Relaxed structures: GeO2

Biaxial strain was applied to GeO2 in the (001) plane. Positive strain is tensile. The atoms and the rest of the lattice relaxed, so that the only stress is the imposed one.

GeO2 (P42/mnm), +1.2% biaxial strain in the (001) plane, relaxed in PBEsol (VASP):
{"group": "P4_2/mnm", "cell": {"a": 4.479, "c": 2.866}, "sites": [["Ge", "2a", 0, 0, 0], ["O", "4f", 0.1928, 0.8072, 0.5]]}

GeO2 (P42/mnm), +2.4% biaxial strain in the (001) plane, relaxed in PBEsol (VASP):
{"group": "P4_2/mnm", "cell": {"a": 4.532, "c": 2.848}, "sites": [["Ge", "2a", 0, 0, 0], ["O", "4f", 0.1917, 0.8083, 0.5]]}

GeO2 (P42/mnm), +2.4% biaxial strain in the (001) plane, other dimensions held, relaxed in PBEsol (VASP):
{"group": "P4_2/mnm", "cell": {"a": 4.532, "c": 2.887}, "sites": [["Ge", "2a", 0, 0, 0], ["O", "4f", 0.1914, 0.8086, 0.5]]}
